Relaxed structures: Ag2SnSbTe4

One point defect at a time was put into Ag2SnSbTe4: Ag vacancy (site 1 of 2); Ag-on-Sb antisite; Te-on-Sb antisite. The perfect cell has 32 atoms. Its lattice was held, and the atoms relaxed.

A neutral Ag vacancy (site 1 of 2) in Ag2SnSbTe4 (P2/m), 32-atom cell, relaxed in r2SCAN:
{"group": "C2/m", "cell": {"a": 17.133, "b": 8.609, "c": 12.161, "beta": 90.52}, "sites": [["Ag", "2b", 0, 0.5, 0], ["Ag", "4i", 0.2496, 0.5, 0.5003], ["Ag", "8j", 0.1248, 0.2471, 0.7515], ["Sb", "2c", 0, 0, 0.5], ["Sb", "2d", 0, 0.5, 0.5], ["Sb", "4i", 0.2438, 0.5, 0.0009], ["Sn", "8j", 0.124, 0.2476, 0.2477], ["Te", "4i", 0.0032, 0, 0.7526], ["Te", "4i", 0.0037, 0.5, 0.7518], ["Te", "4i", 0.2456, 0.5, 0.7466], ["Te", "4i", 0.2472, 0, 0.7455], ["Te", "8j", 0.1218, 0.2556, 0.9967], ["Te", "8j", 0.1286, 0.2498, 0.5046]]}

A neutral Ag vacancy (site 1 of 2) in Ag2SnSbTe4 (P2/m), 32-atom cell, relaxed in PBEsol:
{"group": "C2/m", "cell": {"a": 16.807, "b": 8.512, "c": 11.976, "beta": 91.19}, "sites": [["Ag", "2b", 0, 0.5, 0], ["Ag", "4i", 0.2498, 0.5, 0.5006], ["Ag", "8j", 0.1247, 0.2475, 0.7511], ["Sb", "2c", 0, 0, 0.5], ["Sb", "2d", 0, 0.5, 0.5], ["Sb", "4i", 0.2453, 0.5, 0.001], ["Sn", "8j", 0.1243, 0.2475, 0.2477], ["Te", "4i", 0.0054, 0, 0.7545], ["Te", "4i", 0.0057, 0.5, 0.7546], ["Te", "4i", 0.2432, 0.5, 0.7443], ["Te", "4i", 0.245, 0, 0.7429], ["Te", "8j", 0.12, 0.254, 0.9943], ["Te", "8j", 0.1307, 0.25, 0.5066]]}

A neutral Ag-on-Sb antisite in Ag2SnSbTe4 (P2/m), 32-atom cell, relaxed in r2SCAN:
{"group": "C2/m", "cell": {"a": 17.133, "b": 8.609, "c": 12.161, "beta": 90.52}, "sites": [["Ag", "2a", 0, 0, 0], ["Ag", "2c", 0, 0, 0.5], ["Ag", "2d", 0, 0.5, 0.5], ["Ag", "4i", 0.2431, 0.5, 0.0012], ["Ag", "8j", 0.1254, 0.2482, 0.2497], ["Sb", "2b", 0, 0.5, 0], ["Sb", "4i", 0.2483, 0.5, 0.5017], ["Sn", "8j", 0.1237, 0.247, 0.7527], ["Te", "4i", 0.0032, 0, 0.2657], ["Te", "4i", 0.0035, 0.5, 0.2514], ["Te", "4i", 0.2467, 0.5, 0.2473], ["Te", "4i", 0.2473, 0, 0.2453], ["Te", "8j", 0.1225, 0.2588, 0.4964], ["Te", "8j", 0.1254, 0.2414, 0.0032]]}

A neutral Ag-on-Sb antisite in Ag2SnSbTe4 (P2/m), 32-atom cell, relaxed in PBEsol:
{"group": "C2/m", "cell": {"a": 16.807, "b": 8.512, "c": 11.976, "beta": 91.19}, "sites": [["Ag", "2a", 0, 0, 0], ["Ag", "2c", 0, 0, 0.5], ["Ag", "2d", 0, 0.5, 0.5], ["Ag", "4i", 0.2426, 0.5, 0.0008], ["Ag", "8j", 0.1257, 0.2488, 0.2504], ["Sb", "2b", 0, 0.5, 0], ["Sb", "4i", 0.2492, 0.5, 0.5015], ["Sn", "8j", 0.1238, 0.2471, 0.7524], ["Te", "4i", 0.0057, 0.5, 0.2542], ["Te", "4i", 0.0067, 0, 0.2622], ["Te", "4i", 0.2434, 0.5, 0.2449], ["Te", "4i", 0.2457, 0, 0.2421], ["Te", "8j", 0.1201, 0.2555, 0.4945], ["Te", "8j", 0.1266, 0.238, 0.0062]]}

A neutral Te-on-Sb antisite in Ag2SnSbTe4 (P2/m), 32-atom cell, relaxed in r2SCAN:
{"group": "C2/m", "cell": {"a": 17.133, "b": 8.609, "c": 12.161, "beta": 90.52}, "sites": [["Ag", "2c", 0, 0, 0.5], ["Ag", "2d", 0, 0.5, 0.5], ["Ag", "4i", 0.25, 0.5, 0.9997], ["Ag", "8j", 0.1252, 0.2511, 0.2505], ["Sb", "2b", 0, 0.5, 0], ["Sb", "4i", 0.2497, 0, 0.5001], ["Sn", "8j", 0.1251, 0.2504, 0.7494], ["Te", "2a", 0, 0, 0], ["Te", "4i", 0.0044, 0.5, 0.2538], ["Te", "4i", 0.0049, 0, 0.2555], ["Te", "4i", 0.2454, 0, 0.2465], ["Te", "4i", 0.2456, 0.5, 0.2456], ["Te", "8j", 0.1213, 0.2497, 0.4959], ["Te", "8j", 0.13, 0.2528, 0.0048]]}

A neutral Te-on-Sb antisite in Ag2SnSbTe4 (P2/m), 32-atom cell, relaxed in PBEsol:
{"group": "C2/m", "cell": {"a": 16.807, "b": 8.512, "c": 11.976, "beta": 91.19}, "sites": [["Ag", "2c", 0, 0, 0.5], ["Ag", "2d", 0, 0.5, 0.5], ["Ag", "4i", 0.2495, 0, 0.0002], ["Ag", "8j", 0.1254, 0.2507, 0.2503], ["Sb", "2b", 0, 0.5, 0], ["Sb", "4i", 0.2498, 0, 0.5001], ["Sn", "8j", 0.1248, 0.2503, 0.7496], ["Te", "2a", 0, 0, 0], ["Te", "4i", 0.0066, 0.5, 0.2558], ["Te", "4i", 0.007, 0, 0.2585], ["Te", "4i", 0.2437, 0, 0.2444], ["Te", "4i", 0.2439, 0.5, 0.2438], ["Te", "8j", 0.1193, 0.2502, 0.4934], ["Te", "8j", 0.1321, 0.2526, 0.0069]]}
